Relaxed structures: Ca3CdF8

In Ca3CdF8, every Ca atom was replaced by Mg, Zn, Sr or Ba. Each began in the structure of Ca3CdF8, and the atoms and the lattice relaxed within its symmetry.

Ca3CdF8 (Pm-3m), relaxed in PBE (VASP):
{"group": "Pm-3m", "cell": {"a": 5.511}, "sites": [["Ca", "3c", 0, 0.5, 0.5], ["Cd", "1a", 0, 0, 0], ["F", "8g", 0.2503, 0.2503, 0.2503]]}

Ca3CdF8 (Pm-3m), relaxed in PBE+D3(BJ) (Quantum ESPRESSO):
{"group": "Pm-3m", "cell": {"a": 5.466}, "sites": [["Ca", "3c", 0, 0.5, 0.5], ["Cd", "1a", 0, 0, 0], ["F", "8g", 0.2505, 0.2505, 0.2505]]}

Ca3CdF8 (Pm-3m), relaxed in PBE+D3 (SIESTA):
{"group": "Pm-3m", "cell": {"a": 5.487}, "sites": [["Ca", "3c", 0, 0.5, 0.5], ["Cd", "1a", 0, 0, 0], ["F", "8g", 0.2505, 0.2505, 0.2505]]}

Mg3CdF8 (Pm-3m), unstable to distortion according to a learned potential, relaxed in PBE (VASP):
{"group": "Pm-3m", "cell": {"a": 5.133}, "sites": [["Cd", "1a", 0, 0, 0], ["F", "8g", 0.2591, 0.2591, 0.2591], ["Mg", "3c", 0, 0.5, 0.5]]}

Mg3CdF8 (Pm-3m), unstable to distortion according to a learned potential, relaxed in PBE+D3 (SIESTA):
{"group": "Pm-3m", "cell": {"a": 5.138}, "sites": [["Cd", "1a", 0, 0, 0], ["F", "8g", 0.2588, 0.2588, 0.2588], ["Mg", "3c", 0, 0.5, 0.5]]}

Zn3CdF8 (Pm-3m), unstable to distortion according to a learned potential, relaxed in PBE+D3 (SIESTA):
{"group": "Pm-3m", "cell": {"a": 5.163}, "sites": [["Cd", "1a", 0, 0, 0], ["F", "8g", 0.2576, 0.2576, 0.2576], ["Zn", "3c", 0, 0.5, 0.5]]}

Sr3CdF8 (Pm-3m), relaxed in PBE+D3 (SIESTA):
{"group": "Pm-3m", "cell": {"a": 5.744}, "sites": [["Cd", "1a", 0, 0, 0], ["F", "8g", 0.2441, 0.2441, 0.2441], ["Sr", "3c", 0, 0.5, 0.5]]}

Ba3CdF8 (Pm-3m), unstable to distortion according to a learned potential, relaxed in PBE+D3(BJ) (Quantum ESPRESSO):
{"group": "Pm-3m", "cell": {"a": 6.039}, "sites": [["Ba", "3c", 0, 0.5, 0.5], ["Cd", "1a", 0, 0, 0], ["F", "8g", 0.2358, 0.2358, 0.2358]]}

Ba3CdF8 (Pm-3m), unstable to distortion according to a learned potential, relaxed in PBE+D3 (SIESTA):
{"group": "Pm-3m", "cell": {"a": 6.031}, "sites": [["Ba", "3c", 0, 0.5, 0.5], ["Cd", "1a", 0, 0, 0], ["F", "8g", 0.2362, 0.2362, 0.2362]]}

Sr3CdF8 (Pm-3m), held on the lattice of Ca3CdF8, relaxed in PBE (VASP):
{"group": "Pm-3m", "cell": {"a": 5.511}, "sites": [["Cd", "1a", 0, 0, 0], ["F", "8g", 0.2437, 0.2437, 0.2437], ["Sr", "3c", 0, 0.5, 0.5]]}

Sr3CdF8 (Pm-3m), held on the lattice of Ca3CdF8, relaxed in PBE+D3 (SIESTA):
{"group": "Pm-3m", "cell": {"a": 5.487}, "sites": [["Cd", "1a", 0, 0, 0], ["F", "8g", 0.2438, 0.2438, 0.2438], ["Sr", "3c", 0, 0.5, 0.5]]}
